Relaxed structures: Fe2Ni3

The outermost plane of Ni on both faces of a (001) film of Fe2Ni3 was replaced by Co, Pd or Pt. The film has 10 atoms in its cell. They relaxed, at the in-plane lattice that an earlier step gave it.

A (001) film of Fe2Ni3, about 13 Å thick ({110} on the underlying cubic axes), spin-polarized, relaxed in PBE (VASP):
10
Lattice="3.5309 0 0 0 2.5187 0 0 0 24.3749" pbc="T T F"
Ni 0 0 6.578
Fe 1.765 1.259 7.72
Ni 0 0 9.022
Fe 1.765 1.259 10.327
Ni 0 0 11.544
Ni 1.765 1.259 12.831
Fe 0 0 14.048
Ni 1.765 1.259 15.353
Fe 0 0 16.655
Ni 1.765 1.259 17.797

A (001) film of Fe2Ni3, about 13 Å thick ({110} on the underlying cubic axes), with Co for the outermost Ni, spin-polarized, relaxed in PBE (VASP):
10
Lattice="3.5309 0 0 0 2.5187 0 0 0 24.268" pbc="T T F"
Co 0 0 6.507
Fe 1.765 1.259 7.629
Ni 0 0 8.963
Fe 1.765 1.259 10.268
Ni 0 0 11.492
Ni 1.765 1.259 12.776
Fe 0 0 14
Ni 1.765 1.259 15.305
Fe 0 0 16.639
Co 1.765 1.259 17.761

A (001) film of Fe2Ni3, about 13 Å thick ({110} on the underlying cubic axes), with Pd for the outermost Ni, spin-polarized, relaxed in PBE (VASP):
10
Lattice="3.5309 0 0 0 2.5187 0 0 0 24.268" pbc="T T F"
Pd 0 0 6.299
Fe 1.765 1.259 7.751
Ni 0 0 8.962
Fe 1.765 1.259 10.277
Ni 0 0 11.487
Ni 1.765 1.259 12.781
Fe 0 0 13.991
Ni 1.765 1.259 15.306
Fe 0 0 16.517
Pd 1.765 1.259 17.969

A (001) film of Fe2Ni3, about 13 Å thick ({110} on the underlying cubic axes), with Pt for the outermost Ni, spin-polarized, relaxed in PBE (VASP):
10
Lattice="3.5309 0 0 0 2.5187 0 0 0 24.268" pbc="T T F"
Pt 0 0 6.315
Fe 1.765 1.259 7.714
Ni 0 0 8.976
Fe 1.765 1.259 10.278
Ni 0 0 11.489
Ni 1.765 1.259 12.779
Fe 0 0 13.99
Ni 1.765 1.259 15.292
Fe 0 0 16.554
Pt 1.765 1.259 17.953
